Relaxed structures: BaNiSn3

In BaNiSn3, every Sn atom was replaced by Ge or Pb. Each began in the structure of BaNiSn3, and the atoms and the lattice relaxed within its symmetry.

BaNiSn3 (I4mm), relaxed in r2SCAN (VASP):
{"group": "I4mm", "cell": {"a": 4.84, "c": 10.947}, "sites": [["Ba", "2a", 0, 0, 0.0006], ["Ni", "2a", 0, 0, 0.6586], ["Sn", "2a", 0, 0, 0.4258], ["Sn", "4b", 0, 0.5, 0.2492]]}

BaNiSn3 (I4mm), relaxed in PBEsol (VASP):
{"group": "I4mm", "cell": {"a": 4.79, "c": 10.812}, "sites": [["Ba", "2a", 0, 0, 0.9999], ["Ni", "2a", 0, 0, 0.6593], ["Sn", "2a", 0, 0, 0.4269], ["Sn", "4b", 0, 0.5, 0.2486]]}

BaNiGe3 (I4mm), relaxed in PBEsol (VASP):
{"group": "I4mm", "cell": {"a": 4.43, "c": 10.009}, "sites": [["Ba", "2a", 0, 0, 0.0048], ["Ge", "2a", 0, 0, 0.4138], ["Ge", "4b", 0, 0.5, 0.2541], ["Ni", "2a", 0, 0, 0.6564]]}

BaNiPb3 (I4mm), relaxed in PBEsol (VASP):
{"group": "I4mm", "cell": {"a": 4.962, "c": 11.076}, "sites": [["Ba", "2a", 0, 0, 0.9971], ["Ni", "2a", 0, 0, 0.6627], ["Pb", "2a", 0, 0, 0.4315], ["Pb", "4b", 0, 0.5, 0.246]]}

BaNiPb3 (I4mm), held on the lattice of BaNiSn3, relaxed in r2SCAN (VASP):
{"group": "I4mm", "cell": {"a": 4.84, "c": 10.948}, "sites": [["Ba", "2a", 0, 0, 0.999], ["Ni", "2a", 0, 0, 0.6603], ["Pb", "2a", 0, 0, 0.4306], ["Pb", "4b", 0, 0.5, 0.2467]]}

BaNiPb3 (I4mm), held on the lattice of BaNiSn3, relaxed in PBEsol (VASP):
{"group": "I4mm", "cell": {"a": 4.79, "c": 10.812}, "sites": [["Ba", "2a", 0, 0, 0.9988], ["Ni", "2a", 0, 0, 0.6609], ["Pb", "2a", 0, 0, 0.4309], ["Pb", "4b", 0, 0.5, 0.2464]]}
